Relaxed structures: BP

Shear strain was applied to BP between [1-100] and [11-20]. The strain is the decrease of the right angle between them, in hundredths of a radian. Only the atoms relaxed in the strained cells.

BP (P63mc), relaxed in HSE06 (VASP):
{"group": "P6_3mc", "cell": {"a": 3.179, "c": 5.271}, "sites": [["B", "2b", "1/3", "2/3", 0], ["P", "2b", "1/3", "2/3", 0.3742]]}

BP (P63mc), relaxed in mBEEF (VASP):
{"group": "P6_3mc", "cell": {"a": 3.178, "c": 5.266}, "sites": [["B", "2b", "1/3", "2/3", 0], ["P", "2b", "1/3", "2/3", 0.3742]]}

BP (P63mc), relaxed in rSCAN (GPAW):
{"group": "P6_3mc", "cell": {"a": 3.187, "c": 5.289}, "sites": [["B", "2b", "1/3", "2/3", 0], ["P", "2b", "1/3", "2/3", 0.3742]]}

BP (P63mc), relaxed in PBE0-1/3 (VASP):
{"group": "P6_3mc", "cell": {"a": 3.172, "c": 5.261}, "sites": [["B", "2b", "1/3", "2/3", 0], ["P", "2b", "1/3", "2/3", 0.3742]]}

BP (P63mc), +2.25% shear strain between [1-100] and [11-20], relaxed in HSE06 (VASP):
{"group": "P2_1", "cell": {"a": 3.148, "b": 5.271, "c": 3.179, "beta": 119.03}, "sites": [["B", "2a", 0.3333, 0, 0.6681], ["P", "2a", 0.3333, 0.6258, 0.6678]]}

BP (P63mc), +2.25% shear strain between [1-100] and [11-20], relaxed in PBEsol (VASP):
{"group": "P2_1", "cell": {"a": 3.149, "b": 5.275, "c": 3.18, "beta": 119.03}, "sites": [["B", "2a", 0.3333, 0.9999, 0.6682], ["P", "2a", 0.3333, 0.6259, 0.6678]]}

BP (P63mc), +2.25% shear strain between [1-100] and [11-20], relaxed in r2SCAN (VASP):
{"group": "P2_1", "cell": {"a": 3.157, "b": 5.29, "c": 3.188, "beta": 119.03}, "sites": [["B", "2a", 0.3333, 0, 0.668], ["P", "2a", 0.3333, 0.6258, 0.6677]]}

BP (P63mc), +2.25% shear strain between [1-100] and [11-20], relaxed in LDA (GPAW):
{"group": "P2_1", "cell": {"a": 3.13, "b": 5.244, "c": 3.161, "beta": 119.03}, "sites": [["B", "2a", 0.3333, 0.9999, 0.6683], ["P", "2a", 0.3333, 0.6259, 0.6678]]}

BP (P63mc), +2.25% shear strain between [1-100] and [11-20], relaxed in mBEEF (VASP):
{"group": "P2_1", "cell": {"a": 3.147, "b": 5.266, "c": 3.178, "beta": 119.03}, "sites": [["B", "2a", 0.3333, 0, 0.668], ["P", "2a", 0.3333, 0.6258, 0.6677]]}

BP (P63mc), +2.25% shear strain between [1-100] and [11-20], relaxed in rSCAN (GPAW):
{"group": "P2_1", "cell": {"a": 3.156, "b": 5.289, "c": 3.187, "beta": 119.03}, "sites": [["B", "2a", 0.3333, 0.9999, 0.668], ["P", "2a", 0.3333, 0.6259, 0.6678]]}

BP (P63mc), +2.25% shear strain between [1-100] and [11-20], relaxed in PBE0-1/3 (VASP):
{"group": "P2_1", "cell": {"a": 3.141, "b": 5.261, "c": 3.172, "beta": 119.03}, "sites": [["B", "2a", 0.3333, 0, 0.6682], ["P", "2a", 0.3333, 0.6258, 0.6677]]}

BP (P63mc), +4.5% shear strain between [1-100] and [11-20], relaxed in HSE06 (VASP):
{"group": "P2_1", "cell": {"a": 3.117, "b": 5.271, "c": 3.18, "beta": 118.05}, "sites": [["B", "2a", 0.3331, 0, 0.6696], ["P", "2a", 0.3331, 0.6258, 0.6688]]}

BP (P63mc), +4.5% shear strain between [1-100] and [11-20], relaxed in PBEsol (VASP):
{"group": "P2_1", "cell": {"a": 3.118, "b": 5.275, "c": 3.181, "beta": 118.05}, "sites": [["B", "2a", 0.3331, 0.9999, 0.6698], ["P", "2a", 0.3331, 0.6259, 0.6689]]}

BP (P63mc), +4.5% shear strain between [1-100] and [11-20], relaxed in r2SCAN (VASP):
{"group": "P2_1", "cell": {"a": 3.126, "b": 5.29, "c": 3.189, "beta": 118.05}, "sites": [["B", "2a", 0.3331, 0, 0.6692], ["P", "2a", 0.3331, 0.6258, 0.6687]]}

BP (P63mc), +4.5% shear strain between [1-100] and [11-20], relaxed in LDA (GPAW):
{"group": "P2_1", "cell": {"a": 3.099, "b": 5.244, "c": 3.161, "beta": 118.05}, "sites": [["B", "2a", 0.3331, 0.9999, 0.6698], ["P", "2a", 0.3331, 0.6259, 0.6689]]}

BP (P63mc), +4.5% shear strain between [1-100] and [11-20], relaxed in mBEEF (VASP):
{"group": "P2_1", "cell": {"a": 3.116, "b": 5.266, "c": 3.178, "beta": 118.05}, "sites": [["B", "2a", 0.3331, 0, 0.6693], ["P", "2a", 0.3331, 0.6258, 0.6687]]}

BP (P63mc), +4.5% shear strain between [1-100] and [11-20], relaxed in rSCAN (GPAW):
{"group": "P2_1", "cell": {"a": 3.125, "b": 5.289, "c": 3.187, "beta": 118.05}, "sites": [["B", "2a", 0.3331, 0.9999, 0.6692], ["P", "2a", 0.3331, 0.6259, 0.6688]]}

BP (P63mc), +4.5% shear strain between [1-100] and [11-20], relaxed in PBE0-1/3 (VASP):
{"group": "P2_1", "cell": {"a": 3.11, "b": 5.261, "c": 3.173, "beta": 118.05}, "sites": [["B", "2a", 0.3331, 0, 0.6697], ["P", "2a", 0.3331, 0.6258, 0.6687]]}

BP (P63mc), +6.75% shear strain between [1-100] and [11-20], relaxed in HSE06 (VASP):
{"group": "P2_1", "cell": {"a": 3.087, "b": 5.271, "c": 3.181, "beta": 117.07}, "sites": [["B", "2a", 0.3329, 0, 0.6709], ["P", "2a", 0.3327, 0.6258, 0.6698]]}

BP (P63mc), +6.75% shear strain between [1-100] and [11-20], relaxed in PBEsol (VASP):
{"group": "P2_1", "cell": {"a": 3.088, "b": 5.275, "c": 3.182, "beta": 117.07}, "sites": [["B", "2a", 0.3329, 0.9999, 0.6713], ["P", "2a", 0.3327, 0.6259, 0.67]]}

BP (P63mc), +6.75% shear strain between [1-100] and [11-20], relaxed in r2SCAN (VASP):
{"group": "P2_1", "cell": {"a": 3.095, "b": 5.29, "c": 3.19, "beta": 117.07}, "sites": [["B", "2a", 0.3329, 0.9999, 0.6704], ["P", "2a", 0.3327, 0.6259, 0.6697]]}

BP (P63mc), +6.75% shear strain between [1-100] and [11-20], relaxed in LDA (GPAW):
{"group": "P2_1", "cell": {"a": 3.068, "b": 5.244, "c": 3.162, "beta": 117.07}, "sites": [["B", "2a", 0.3329, 0.9999, 0.6713], ["P", "2a", 0.3327, 0.6259, 0.67]]}

BP (P63mc), +6.75% shear strain between [1-100] and [11-20], relaxed in mBEEF (VASP):
{"group": "P2_1", "cell": {"a": 3.085, "b": 5.266, "c": 3.179, "beta": 117.07}, "sites": [["B", "2a", 0.3329, 0.9999, 0.6706], ["P", "2a", 0.3327, 0.6259, 0.6696]]}

BP (P63mc), +6.75% shear strain between [1-100] and [11-20], relaxed in rSCAN (GPAW):
{"group": "P2_1", "cell": {"a": 3.094, "b": 5.289, "c": 3.188, "beta": 117.07}, "sites": [["B", "2a", 0.3329, 0.9999, 0.6703], ["P", "2a", 0.3327, 0.6259, 0.6698]]}

BP (P63mc), +6.75% shear strain between [1-100] and [11-20], relaxed in PBE0-1/3 (VASP):
{"group": "P2_1", "cell": {"a": 3.08, "b": 5.261, "c": 3.174, "beta": 117.07}, "sites": [["B", "2a", 0.3329, 0, 0.6711], ["P", "2a", 0.3328, 0.6258, 0.6697]]}
